Relaxed structures: Bi3Sb2Te5

A uniaxial stress strained Bi3Sb2Te5 along [0001]. Positive strain is tensile. The atoms and the rest of the lattice relaxed, so that the only stress is the imposed one.

Bi3Sb2Te5 (R-3m), -1% uniaxial strain along [0001], relaxed in PBEsol (VASP):
{"group": "R-3m", "cell": {"a": 4.748, "c": 47.516}, "sites": [["Bi", "3a", 0, 0, 0], ["Bi", "6c", 0, 0, 0.4024], ["Sb", "6c", 0, 0, 0.1981], ["Te", "3b", 0, 0, 0.5], ["Te", "6c", 0, 0, 0.1025], ["Te", "6c", 0, 0, 0.2992]]}

Bi3Sb2Te5 (R-3m), +1% uniaxial strain along [0001], relaxed in PBEsol (VASP):
{"group": "R-3m", "cell": {"a": 4.72, "c": 48.476}, "sites": [["Bi", "3a", 0, 0, 0], ["Bi", "6c", 0, 0, 0.4025], ["Sb", "6c", 0, 0, 0.198], ["Te", "3b", 0, 0, 0.5], ["Te", "6c", 0, 0, 0.1025], ["Te", "6c", 0, 0, 0.2992]]}

Bi3Sb2Te5 (R-3m), +2% uniaxial strain along [0001], relaxed in PBEsol (VASP):
{"group": "R-3m", "cell": {"a": 4.706, "c": 48.956}, "sites": [["Bi", "3a", 0, 0, 0], ["Bi", "6c", 0, 0, 0.4026], ["Sb", "6c", 0, 0, 0.198], ["Te", "3b", 0, 0, 0.5], ["Te", "6c", 0, 0, 0.1025], ["Te", "6c", 0, 0, 0.2992]]}

Bi3Sb2Te5 (R-3m), +2% uniaxial strain along [0001], other dimensions held, relaxed in PBEsol (VASP):
{"group": "R-3m", "cell": {"a": 4.734, "c": 48.956}, "sites": [["Bi", "3a", 0, 0, 0], ["Bi", "6c", 0, 0, 0.4026], ["Sb", "6c", 0, 0, 0.198], ["Te", "3b", 0, 0, 0.5], ["Te", "6c", 0, 0, 0.1025], ["Te", "6c", 0, 0, 0.2992]]}
